Monoclinic MoTiN2 from first principles

MoTiN2 was derived from HfTiN2 (C2; itself made from TiN by substitution) by replacing Hf by Mo.

PBEsol: plane-wave DFT (our DFT code), gave the structure
PET-OMat-S: machine-learned potential, relaxed for itself
MS2: meta-GGA DFT (VASP), at the PBEsol geometry

Computing times, on virtual CPUs of a shared Intel Xeon (Granite Rapids) server
Method | k-points | One run
PBEsol (our DFT code) | 8×8×7 | 3.5 min on 1 CPU
MS2 (VASP) | 8×8×7 | not given
PET-OMat-S | n/a | under 1 s on 1 CPU
One run is the wall time to compute the 12-atom cell from scratch, at fixed geometry with those k-points, plus any analysis of its bands, orbitals and charges, which differs between methods.

A machine-learned potential finds that this structure, once disturbed, distorts and gains at least 39 meV per atom. The density of states is a broadened average over interpolated bands, and can be 20% or more from the value at the Fermi level itself.

Monoclinic, C2 (No. 5), with a = 5.188 Å, b = 9.110 Å, c = 5.166 Å, β = 109.7°
N 4c (0.254, 0.496, 0.254), 4c (0.232, 0.158, 0.232), 4c (0.241, 0.345, 0.745)
Ti 2a (0, 0.989, 0), 2b (0, 0.520, 1/2), 2a (0, 0.325, 0)
Mo 2a (0, 0.675, 0), 2b (0, 0.815, 1/2), 2b (0, 0.177, 1/2)

Property | Method and value
Formation energy (eV/atom) | PBEsol gives −1.135, PET-OMat-S gives −1.003
Volume per atom (Å³) | PBEsol gives 9.58, PET-OMat-S gives 9.87
Density of states within 0.4 eV of E_F (states/eV per atom) | PBEsol gives 0.48, MS2 gives 0.43

It has no band gap in PBEsol, and the states at the Fermi level are mainly Mo d and Ti d.

At 0 K, PET-OMat-S finds it unstable, with imaginary vibration at the zone centre (down to 174i cm⁻¹).